Relaxed structures: LaCuO3

In LaCuO3, one La atom in 8 was replaced by Ca or Zr. All runs used one cell of 40 atoms, in which the atoms and the lattice relaxed.

LaCuO3 (Ama2), relaxed in r2SCAN (our DFT code):
{"group": "Ama2", "cell": {"a": 5.424, "b": 12.742, "c": 4.024}, "sites": [["Cu", "4b", 0.25, 0.0761, 0.3532], ["La", "4b", 0.25, 0.3357, 0.4974], ["O", "4a", 0, 0, 0.1403], ["O", "8c", 0.0178, 0.1655, 0.5064]]}

LaCuO3 (started in Ama2), relaxed in BEEF-vdW (VASP):
{"group": "Pm", "cell": {"a": 4.057, "b": 5.517, "c": 6.776, "beta": 107.41}, "sites": [["Cu", "1a", 0.5695, 0, 0.8474], ["Cu", "1b", 0.7221, 0.5, 0.1526], ["La", "1a", 0.1652, 0, 0.3293], ["La", "1b", 0.8332, 0.5, 0.6706], ["O", "2c", 0.3253, 0.2343, 0.6658], ["O", "2c", 0.6602, 0.2657, 0.3342], ["O", "2c", 0.8658, 0.25, 0]]}

Ca substituting for La in LaCuO3 (Ama2), 1 in 8, spin-polarized, relaxed in r2SCAN (our DFT code):
40
Lattice="-5.3925 6.3728 2.0142 5.3925 6.3728 2.0142 0 6.3636 -6.0136" pbc="T T T"
O -2.624 8.492 -3.972
O -0.103 8.462 -4.032
La -1.351 10.621 -4.024
Cu -1.378 7.355 -3.368
O -0.027 6.379 -2.506
O -5.167 10.68 -2.053
O -2.922 10.68 -2.053
La -1.35 4.244 -1.973
La 1.348 8.503 -1.989
O 0.068 10.669 -2.029
O 2.628 10.669 -2.029
O -2.593 14.834 -2.018
O -0.073 14.865 -1.958
La -1.345 16.993 -2.01
Cu 1.348 11.796 -1.382
Cu -1.318 13.728 -1.354
Cu -4.044 11.873 -1.35
O 0.014 12.743 -0.499
O 2.682 12.743 -0.499
O -2.669 12.752 -0.492
O 0.092 4.246 -0.021
O 2.604 4.246 -0.021
O -2.605 8.493 -0.049
O -0.086 8.486 -0.023
O 2.782 8.486 -0.023
O 5.301 8.493 -0.049
La -1.347 10.617 0.041
Ca 1.348 14.709 0.03
Cu 1.348 5.393 0.589
Cu -1.354 7.34 0.555
Cu 4.05 7.34 0.555
O -2.698 6.357 1.402
O -0.005 6.364 1.432
O 2.701 6.364 1.432
La -4.044 8.443 1.983
O 0.092 10.599 1.976
O 2.604 10.599 1.976
La 1.348 8.427 2.071
Cu 1.348 11.759 2.566
O 0.002 12.73 3.416

Ca substituting for La in LaCuO3 (Ama2), 1 in 8, spin-polarized, relaxed in PBEsol (our DFT code):
40
Lattice="-5.3704 6.3134 1.9895 5.3704 6.3134 1.9895 0 6.3152 -5.9741" pbc="T T T"
O -2.615 8.399 -3.996
O -0.101 8.406 -4.017
La -1.364 10.537 -3.973
Cu -1.363 7.279 -3.364
O -0.006 6.32 -2.512
La -1.33 4.225 -1.997
La 1.343 8.408 -1.995
O -5.263 10.543 -2.022
O -2.792 10.543 -2.022
O 0.081 10.564 -2.027
O 2.604 10.564 -2.027
O -2.584 14.719 -2.028
O -0.07 14.712 -2.007
La -1.321 16.851 -1.983
Cu -4.028 11.684 -1.393
Cu 1.343 11.696 -1.378
Cu -1.322 13.592 -1.374
O -2.679 12.633 -0.523
O 0.014 12.645 -0.503
O 2.672 12.645 -0.503
O -2.612 8.407 -0.054
O -0.092 8.408 -0.051
O 2.777 8.408 -0.051
O 5.298 8.407 -0.054
O 0.085 4.211 -0.03
O 2.601 4.211 -0.03
La -1.355 10.539 -0.008
Ca 1.343 14.693 -0.025
Cu 1.343 5.35 0.587
Cu -1.354 7.268 0.557
Cu 4.04 7.268 0.557
O -2.691 6.31 1.424
O -0.008 6.312 1.436
O 2.693 6.312 1.436
O 0.086 10.513 1.947
O 2.599 10.513 1.947
La -4.028 8.392 1.981
La 1.343 8.377 2.011
Cu 1.343 11.662 2.55
O 0.006 12.623 3.414

Ca substituting for La in LaCuO3 (Ama2), 1 in 8, spin-polarized, relaxed in BEEF-vdW (VASP):
40
Lattice="-5.4886 6.4656 2.0293 5.4886 6.4656 2.0293 0 6.4619 -6.0762" pbc="T T T"
O -0.09 8.615 -4.075
La -1.377 10.775 -4.081
O -2.673 8.632 -4.04
Cu -1.395 7.464 -3.418
O -0.019 6.471 -2.527
O -5.327 10.823 -2.073
O -2.906 10.823 -2.073
O 0.063 10.798 -2.057
O 2.681 10.798 -2.057
La -1.367 17.241 -2.052
La -1.37 4.309 -2.012
La 1.372 8.62 -2.026
O -2.654 15.081 -2.046
O -0.071 15.097 -2.01
Cu -4.116 12.019 -1.397
Cu 1.372 11.965 -1.411
Cu -1.349 13.93 -1.388
O -2.726 12.937 -0.498
O 0.01 12.929 -0.5
O 2.735 12.929 -0.5
O 0.083 4.293 -0.027
O 2.662 4.293 -0.027
O -2.664 8.636 -0.045
O -0.079 8.629 -0.031
O 2.824 8.629 -0.031
O 5.408 8.636 -0.045
La -1.375 10.774 0.018
Ca 1.372 14.95 0
Cu 1.372 5.473 0.59
Cu -1.378 7.452 0.563
Cu 4.122 7.452 0.563
O -2.746 6.456 1.447
O -0.005 6.459 1.472
O 2.749 6.459 1.472
La -4.116 8.579 1.996
O 0.083 10.743 1.986
O 2.661 10.743 1.986
La 1.372 8.564 2.063
Cu 1.372 11.934 2.587
O 0.002 12.922 3.477

Ca substituting for La in LaCuO3 (Ama2), 1 in 8, spin-polarized, relaxed in HSE06 (our DFT code):
40
Lattice="-5.3787 6.367 2.0248 5.3787 6.367 2.0248 0 6.3487 -6.0163" pbc="T T T"
O -2.606 8.482 -3.972
O -0.103 8.454 -4.018
La -1.344 10.601 -4.027
Cu -1.372 7.346 -3.372
O -0.027 6.369 -2.505
O -5.112 10.667 -2.052
O -2.956 10.667 -2.052
La -1.354 4.241 -1.966
La 1.345 8.494 -1.979
O 0.067 10.635 -2.011
O 2.622 10.635 -2.011
O -2.586 14.821 -1.993
La -1.345 16.968 -2.002
O -0.083 14.849 -1.948
Cu 1.345 11.763 -1.383
Cu -4.034 11.869 -1.327
Cu -1.318 13.713 -1.348
O -2.663 12.736 -0.48
O 0.013 12.715 -0.514
O 2.676 12.715 -0.514
O 0.094 4.235 -0.006
O 2.595 4.235 -0.006
O -2.589 8.494 -0.024
O -0.088 8.488 0.004
O 2.777 8.488 0.004
O 5.278 8.494 -0.024
Ca 1.345 14.665 0.04
La -1.335 10.608 0.059
Cu 1.345 5.38 0.595
Cu -1.348 7.342 0.569
Cu 4.037 7.342 0.569
O -2.692 6.351 1.403
O -0.001 6.355 1.43
O 2.691 6.355 1.43
La -4.034 8.434 1.991
O 0.095 10.589 2
O 2.594 10.589 2
La 1.345 8.417 2.082
Cu 1.345 11.743 2.587
O 0.002 12.718 3.428

Zr substituting for La in LaCuO3 (Ama2), 1 in 8, spin-polarized, relaxed in r2SCAN (our DFT code):
40
Lattice="-5.3988 6.3184 1.9231 5.3988 6.3184 1.9231 0 6.3832 -5.9763" pbc="T T T"
O -0.173 8.455 -4.088
La -1.351 10.647 -4.025
La 4.05 10.647 -4.025
O -2.733 8.498 -3.798
Cu -1.411 7.36 -3.326
O -0.019 6.349 -2.589
O -2.526 14.773 -2.165
La 1.35 8.477 -2.073
O -5.232 10.442 -2.054
O -2.866 10.442 -2.054
O 0.086 10.715 -2.074
O 2.614 10.715 -2.074
La -1.35 4.245 -1.995
Zr -4.049 8.555 -2.009
O 0.033 14.817 -1.874
Cu -4.049 11.68 -1.481
Cu 1.35 11.814 -1.383
Cu -1.289 13.678 -1.403
O -2.68 12.667 -0.666
O 0.066 12.792 -0.463
O 2.633 12.792 -0.463
O -2.71 8.41 -0.329
O -0.097 8.461 -0.159
O 2.796 8.461 -0.159
O 0.088 4.18 -0.072
O 2.611 4.18 -0.072
La -1.35 10.563 -0.072
Cu -1.384 7.273 0.381
Cu 4.084 7.273 0.381
Cu 1.35 5.336 0.522
O -2.719 6.308 1.315
O -0.012 6.33 1.326
O 2.712 6.33 1.326
O 0.01 14.729 1.594
La 1.35 8.349 1.896
La -4.049 8.357 1.852
O 0.086 10.46 1.878
O 2.613 10.46 1.878
Cu 1.35 11.626 2.438
O 0.019 12.626 3.239

Zr substituting for La in LaCuO3 (Ama2), 1 in 8, spin-polarized, relaxed in PBEsol (our DFT code):
40
Lattice="-5.3752 6.2739 1.9149 5.3752 6.2739 1.9149 0 6.33 -5.9237" pbc="T T T"
O -0.155 8.4 -4.056
La -1.346 10.548 -3.985
La 4.034 10.548 -3.985
O -2.734 8.438 -3.776
Cu -1.402 7.3 -3.291
O -0.016 6.299 -2.538
La 1.344 8.411 -2.064
O 0.079 10.62 -2.054
O 2.609 10.62 -2.054
O -2.533 14.673 -2.141
La -1.341 4.215 -1.986
Zr -4.031 8.493 -2.01
O -5.218 10.349 -2.034
O -2.845 10.349 -2.034
O 0.047 14.712 -1.861
Cu -4.031 11.591 -1.446
Cu 1.344 11.717 -1.354
Cu -1.286 13.574 -1.376
O -2.671 12.573 -0.623
O 0.072 12.695 -0.429
O 2.616 12.695 -0.429
O -2.687 8.348 -0.309
O -0.095 8.39 -0.151
O 2.783 8.39 -0.151
O 0.081 4.153 -0.075
O 2.606 4.153 -0.075
La -1.347 10.489 -0.071
Cu -1.379 7.223 0.399
Cu 4.066 7.223 0.399
Cu 1.344 5.312 0.519
O -2.7 6.268 1.319
O -0.024 6.294 1.336
O 2.712 6.294 1.336
O 0 14.622 1.606
La -4.031 8.312 1.853
La 1.344 8.298 1.896
O 0.08 10.383 1.862
O 2.608 10.383 1.862
Cu 1.344 11.55 2.422
O 0.012 12.542 3.234

Zr substituting for La in LaCuO3 (Ama2), 1 in 8, spin-polarized, relaxed in BEEF-vdW (VASP):
40
Lattice="-5.4896 6.4178 1.9456 5.4896 6.4178 1.9456 0 6.4739 -6.014" pbc="T T T"
O -0.156 8.603 -4.107
La -1.368 10.793 -4.054
La 4.113 10.793 -4.054
O -2.795 8.637 -3.818
Cu -1.433 7.468 -3.345
O -0.019 6.443 -2.567
O -2.588 15.021 -2.161
La 1.372 8.607 -2.092
O -5.327 10.588 -2.067
O -2.908 10.588 -2.067
O 0.073 10.842 -2.084
O 2.671 10.842 -2.084
La -1.373 4.308 -2.017
Zr -4.117 8.721 -2.033
O 0.05 15.055 -1.873
Cu -4.117 11.867 -1.479
Cu 1.372 11.979 -1.391
Cu -1.312 13.885 -1.4
O -2.726 12.861 -0.622
O 0.067 12.972 -0.439
O 2.678 12.972 -0.439
O -2.764 8.555 -0.323
O 0.077 4.225 -0.076
O 2.667 4.225 -0.076
O -0.094 8.604 -0.149
O 2.839 8.604 -0.149
La -1.372 10.726 -0.071
Cu -1.409 7.389 0.395
Cu 4.154 7.389 0.395
Cu 1.372 5.423 0.52
O -2.76 6.41 1.36
O -0.017 6.435 1.368
O 2.762 6.435 1.368
O 0.019 14.972 1.622
La -4.117 8.496 1.872
La 1.372 8.491 1.907
O 0.077 10.607 1.903
O 2.668 10.607 1.903
Cu 1.372 11.81 2.467
O 0.015 12.827 3.306

Zr substituting for La in LaCuO3 (Ama2), 1 in 8, spin-polarized, relaxed in HSE06 (our DFT code):
40
Lattice="-5.3843 6.3042 1.9195 5.3843 6.3042 1.9195 0 6.3761 -5.9887" pbc="T T T"
O -0.176 8.449 -4.087
La -1.345 10.633 -4.043
La 4.037 10.633 -4.043
O -2.717 8.49 -3.809
Cu -1.407 7.357 -3.341
O -0.021 6.337 -2.616
O -2.516 14.753 -2.167
La 1.346 8.465 -2.075
O -5.213 10.424 -2.062
O -2.863 10.424 -2.062
O 0.088 10.69 -2.078
O 2.604 10.69 -2.078
La -1.347 4.232 -2.003
Zr -4.038 8.536 -2.023
O 0.025 14.794 -1.89
Cu -4.038 11.651 -1.497
Cu 1.346 11.79 -1.404
Cu -1.285 13.661 -1.422
O -2.671 12.641 -0.696
O 0.064 12.772 -0.497
O 2.628 12.772 -0.497
O -2.722 8.405 -0.327
O -0.097 8.462 -0.167
O 2.789 8.462 -0.167
O 0.092 4.168 -0.067
O 2.6 4.168 -0.067
La -1.345 10.536 -0.083
Cu -1.381 7.256 0.37
Cu 4.073 7.256 0.37
Cu 1.346 5.312 0.529
O -2.722 6.286 1.32
O 0.002 6.303 1.326
O 2.691 6.303 1.326
O 0.03 14.709 1.592
La -4.038 8.333 1.842
La 1.346 8.333 1.866
O 0.086 10.439 1.876
O 2.606 10.439 1.876
Cu 1.346 11.593 2.44
O 0.03 12.59 3.24
